Crystal record: SrCaCo2In8 (Pmm2)

SrCaCo2In8 was built from SrIrIn4 (Pmma) by replacing 50% of the Sr by Ca in an ordered pattern, then replacing Ir by Co.

How was it computed?
VASP relaxed the cell in r2SCAN, with PBE PAW potentials (Ca_sv, Co, Sr_sv, In_d), a 450 eV cutoff, Gaussian smearing of 0.1 eV. A copy was also relaxed with PBEsol (VASP) and the machine-learned potential PET-OMat-S.

Computing times, on virtual CPUs of a shared Intel Xeon server
Method | k-points | One run
r2SCAN (VASP) | 4×8×5 | 5.7 min on 16 CPUs
PBEsol (VASP) | 4×8×5 | 3.2 min on 6 CPUs
PET-OMat-S | n/a | under 1 s on 1 CPU
One run is the wall time to compute the 12-atom cell from scratch, at fixed geometry with those k-points, plus any analysis of its bands, orbitals and charges, which differs between methods.

The properties listed below are for a state with no moment on Co. The density of states is a broadened average over interpolated bands, and can be 20% or more from the value at the Fermi level itself.

Where are the atoms?
data_SrCaCo2In8
_symmetry_space_group_name_H-M 'Pmm2'
_symmetry_Int_Tables_number 25
_cell_length_a 4.255
_cell_length_b 8.543
_cell_length_c 7.519
_cell_angle_alpha 90
_cell_angle_beta 90
_cell_angle_gamma 90
loop_
_atom_site_label
_atom_site_fract_x
_atom_site_fract_y
_atom_site_fract_z
Ca1 0 0 0.5984
Sr1 0 0.5 0.3962
In1 0 0.2477 0.9993
In2 0.5 0 0.9359
In3 0.5 0.5 0.0558
In4 0.5 0.1768 0.3088
In5 0.5 0.3175 0.695
Co1 0 0 0.1859
Co2 0 0.5 0.8216

What is known of its stability?
At 0 K, PET-OMat-S finds no imaginary vibration in a supercell of 24 atoms.

What does the calculation predict?
Formation energy (eV/atom): r2SCAN gives −0.257, PBEsol gives −0.256, PET-OMat-S gives −0.211
Volume per atom (Å³): r2SCAN gives 22.78, PBEsol gives 22.15, PET-OMat-S gives 23.45
Bulk modulus (GPa): PET-OMat-S gives 53
Density of states within 0.4 eV of E_F (states/eV per atom): r2SCAN gives 0.39, PBEsol gives 0.41

It has no band gap in r2SCAN, and the states at the Fermi level are mainly Co d and In p.